Relaxed structures: SrAl2O4

The amount of N in SrAl2O4 was varied, by putting it in place of one O atom (site 1 of 3) in cells of 56 and 14 atoms. In each cell the atoms and the lattice relaxed.

SrAl2O4 (Ama2), relaxed in PBEsol:
{"group": "Ama2", "cell": {"a": 8.464, "b": 8.832, "c": 5.133}, "sites": [["Al", "8c", 0.0537, 0.3249, 0.0343], ["O", "4a", 0, 0, 0.6708], ["O", "4b", 0.25, 0.2936, 0.131], ["O", "8c", 0.0474, 0.3239, 0.6912], ["Sr", "4b", 0.25, 0.4945, 0.4976]]}

N substituting for O (site 1 of 3) in SrAl2O4 (Ama2), 3.12% N, spin-polarized, relaxed in HSE06:
{"group": "C2", "cell": {"a": 17.011, "b": 10.322, "c": 12.257, "beta": 133.6}, "sites": [["Al", "4c", 0.0591, 0.018, 0.6748], ["Al", "4c", 0.0592, 0.5171, 0.6741], ["Al", "4c", 0.1142, 0.7686, 0.1745], ["Al", "4c", 0.1207, 0.2643, 0.1816], ["Al", "4c", 0.1368, 0.0166, 0.3276], ["Al", "4c", 0.1368, 0.5161, 0.3243], ["Al", "4c", 0.1878, 0.7681, 0.8255], ["Al", "4c", 0.1891, 0.2679, 0.8244], ["N", "2a", 0, 0.3338, 0], ["O", "2a", 0, 0.8342, 0], ["O", "2b", 0, 0.082, 0.5], ["O", "2b", 0, 0.5835, 0.5], ["O", "4c", 0.0228, 0.0651, 0.2938], ["O", "4c", 0.0256, 0.56, 0.2986], ["O", "4c", 0.065, 0.848, 0.6804], ["O", "4c", 0.0667, 0.3473, 0.6776], ["O", "4c", 0.1124, 0.599, 0.1784], ["O", "4c", 0.1218, 0.0946, 0.1874], ["O", "4c", 0.1377, 0.8469, 0.3219], ["O", "4c", 0.1428, 0.3457, 0.3264], ["O", "4c", 0.1807, 0.5981, 0.8224], ["O", "4c", 0.1819, 0.098, 0.8207], ["O", "4c", 0.2268, 0.8129, 0.2037], ["O", "4c", 0.2295, 0.3139, 0.2045], ["O", "4c", 0.2486, 0.0825, 0.503], ["O", "4c", 0.2497, 0.834, 0.0008], ["Sr", "4c", 0.1212, 0.7476, 0.4909], ["Sr", "4c", 0.1219, 0.2497, 0.4935], ["Sr", "4c", 0.1309, 0.5041, 0.01], ["Sr", "4c", 0.1314, 0.9997, 0.009]]}

N substituting for O (site 1 of 3) in SrAl2O4 (Ama2), 3.12% N, spin-polarized, relaxed in PBEsol:
{"group": "C2", "cell": {"a": 16.922, "b": 10.3, "c": 12.223, "beta": 133.56}, "sites": [["Al", "4c", 0.0598, 0.0176, 0.6752], ["Al", "4c", 0.06, 0.5166, 0.6748], ["Al", "4c", 0.1142, 0.7688, 0.175], ["Al", "4c", 0.1192, 0.2641, 0.1806], ["Al", "4c", 0.1363, 0.5161, 0.3233], ["Al", "4c", 0.137, 0.0162, 0.3276], ["Al", "4c", 0.1877, 0.7677, 0.8253], ["Al", "4c", 0.1888, 0.2675, 0.8243], ["N", "2a", 0, 0.3366, 0], ["O", "2a", 0, 0.8368, 0], ["O", "2b", 0, 0.0842, 0.5], ["O", "2b", 0, 0.585, 0.5], ["O", "4c", 0.0216, 0.0669, 0.2915], ["O", "4c", 0.0236, 0.563, 0.2951], ["O", "4c", 0.0633, 0.8463, 0.6776], ["O", "4c", 0.0644, 0.3456, 0.6756], ["O", "4c", 0.1124, 0.5981, 0.1763], ["O", "4c", 0.1215, 0.0931, 0.1855], ["O", "4c", 0.138, 0.8453, 0.3245], ["O", "4c", 0.142, 0.3445, 0.328], ["O", "4c", 0.1834, 0.5966, 0.8241], ["O", "4c", 0.1844, 0.0964, 0.823], ["O", "4c", 0.2283, 0.8158, 0.2065], ["O", "4c", 0.2301, 0.3166, 0.2067], ["O", "4c", 0.249, 0.0845, 0.5032], ["O", "4c", 0.2498, 0.8359, 0.0006], ["Sr", "4c", 0.1219, 0.7462, 0.4926], ["Sr", "4c", 0.1226, 0.2485, 0.4954], ["Sr", "4c", 0.1291, 0.5025, 0.0078], ["Sr", "4c", 0.1302, 0.9991, 0.0073]]}

N substituting for O (site 1 of 3) in SrAl2O4 (Ama2), 3.12% N, spin-polarized, relaxed in r2SCAN:
{"group": "C2", "cell": {"a": 16.976, "b": 10.286, "c": 12.26, "beta": 133.54}, "sites": [["Al", "4c", 0.0593, 0.0179, 0.6746], ["Al", "4c", 0.0594, 0.517, 0.674], ["Al", "4c", 0.1139, 0.7687, 0.1744], ["Al", "4c", 0.1199, 0.2642, 0.1811], ["Al", "4c", 0.1368, 0.5161, 0.3243], ["Al", "4c", 0.137, 0.0164, 0.3282], ["Al", "4c", 0.1882, 0.7681, 0.826], ["Al", "4c", 0.1893, 0.2678, 0.8248], ["N", "2a", 0, 0.334, 0], ["O", "2a", 0, 0.8352, 0], ["O", "2b", 0, 0.0826, 0.5], ["O", "2b", 0, 0.5839, 0.5], ["O", "4c", 0.0228, 0.0653, 0.294], ["O", "4c", 0.0254, 0.5604, 0.2987], ["O", "4c", 0.065, 0.8471, 0.6793], ["O", "4c", 0.0665, 0.3465, 0.6767], ["O", "4c", 0.1114, 0.5984, 0.1773], ["O", "4c", 0.1215, 0.0937, 0.1872], ["O", "4c", 0.1381, 0.846, 0.3229], ["O", "4c", 0.1432, 0.345, 0.3274], ["O", "4c", 0.1813, 0.5974, 0.8229], ["O", "4c", 0.1825, 0.0972, 0.8216], ["O", "4c", 0.2266, 0.8133, 0.2034], ["O", "4c", 0.2287, 0.3145, 0.2036], ["O", "4c", 0.2487, 0.083, 0.5033], ["O", "4c", 0.2498, 0.8345, 0.0008], ["Sr", "4c", 0.1226, 0.7481, 0.494], ["Sr", "4c", 0.1232, 0.2505, 0.4965], ["Sr", "4c", 0.1288, 0.5048, 0.0067], ["Sr", "4c", 0.1297, 0.0006, 0.0061]]}

N substituting for O (site 1 of 3) in SrAl2O4 (Ama2), 12.5% N, spin-polarized, relaxed in HSE06:
14
Lattice="-0.0684 4.4639 2.6056 0.0684 -4.4639 2.6056 8.5486 -0.1322 0" pbc="T T T"
O 0.504 -1.65 0.994
O 3.946 -1.67 1.043
O 4.603 1.538 1.043
O 8.044 1.518 0.994
Sr 6.431 -4.438 2.616
Sr 2.118 4.305 2.616
Al 0.518 -1.618 2.749
Al 8.031 1.486 2.749
Al 3.838 -1.627 2.8
Al 4.71 1.495 2.8
O 2.171 -1.887 3.261
O 6.378 1.755 3.261
O 4.274 -0.066 3.476
N 0 0 3.475

N substituting for O (site 1 of 3) in SrAl2O4 (Ama2), 12.5% N, spin-polarized, relaxed in PBEsol:
14
Lattice="-0.0725 4.4334 2.5987 0.0725 -4.4334 2.5987 8.5294 -0.1394 0" pbc="T T T"
O 0.536 -1.637 0.988
O 3.915 -1.64 1.017
O 4.614 1.501 1.017
O 7.993 1.497 0.988
Sr 6.414 -4.434 2.584
Sr 2.115 4.294 2.584
Al 0.524 -1.601 2.752
Al 3.836 -1.627 2.782
Al 4.694 1.487 2.782
Al 8.006 1.462 2.752
O 2.173 -1.921 3.278
O 6.356 1.782 3.278
O 4.265 -0.07 3.485
N 0 0 3.499

N substituting for O (site 1 of 3) in SrAl2O4 (Ama2), 12.5% N, spin-polarized, relaxed in r2SCAN:
14
Lattice="-0.065 4.4663 2.5971 0.065 -4.4663 2.5971 8.5312 -0.1259 0" pbc="T T T"
O 3.935 -1.66 1.031
O 0.505 -1.649 0.985
O 4.596 1.534 1.031
O 8.026 1.523 0.985
Sr 6.416 -4.466 2.611
Sr 2.115 4.34 2.611
Al 0.514 -1.613 2.742
Al 8.017 1.487 2.742
Al 3.832 -1.623 2.789
Al 4.699 1.497 2.789
O 2.166 -1.888 3.257
O 6.365 1.762 3.257
O 4.266 -0.063 3.468
N 0 0 3.469
